Monoclinic Na3Sc2InS6 from first principles

Na3Sc2InS6 was built from NaInS2 (R-3m) by replacing 66.7% of the In by Sc in an ordered pattern.

Structure relaxed by PBEsol in the program VASP. Relaxed separately: the machine-learned potential PET-OMAD-S.

Computing times, on virtual CPUs of a shared Intel Xeon server
Method | k-points | One run
PBEsol (VASP) | 5×5×4 | 3.4 min on 1 CPU
PET-OMAD-S | n/a | under 1 s on 1 CPU
One run is the wall time to compute the 12-atom cell from scratch, at fixed geometry with those k-points, plus any analysis of its bands, orbitals and charges, which differs between methods.

The formation energy's elemental references include the S8 molecule. The thermal expansion is from quasi-harmonic theory to first order, for the perfect crystal. Against 85 measured crystals, PBEsol's mean coefficient was typically 8% off in insulators and 12% in metals, mostly too low, and one time in ten a quarter off or more. The phonons were computed in supercells, with k-meshes of their own. The learned potential's expansion is only a rough guide: typically 10% off PBEsol's, and at times a third or more.

data_Na3Sc2InS6
_symmetry_space_group_name_H-M 'C2/m'
_symmetry_Int_Tables_number 12
_cell_length_a 6.499
_cell_length_b 11.254
_cell_length_c 6.935
_cell_angle_alpha 90
_cell_angle_beta 108.2
_cell_angle_gamma 90
loop_
_atom_site_label
_atom_site_fract_x
_atom_site_fract_y
_atom_site_fract_z
Na1 0 0.1647 0.5
Na2 0 0.5 0.5
S1 0.2422 0.1692 0.2187
S2 0.7343 0 0.2184
Sc1 0 0.333 0
In1 0 0 0

Method | Band gap (eV) | Formation energy (eV/atom) | Volume per atom (Å³) | Mean linear thermal expansion coefficient at 300 K (10⁻⁶/K)
PBEsol | 1.61 | −1.473 | 20.08 | 17.1
PET-OMAD-S | n/a | −1.484 | 20.08 | 17.2

In PBEsol the gap is indirect; the valence edge is mainly S p; the conduction edge is mainly Sc d and In s.

At 0 K, PBEsol finds no imaginary vibration at the zone centre. Its PBEsol energy of mixing from NaInS2 and NaScS2 in the R-3m structure is +20 meV/atom.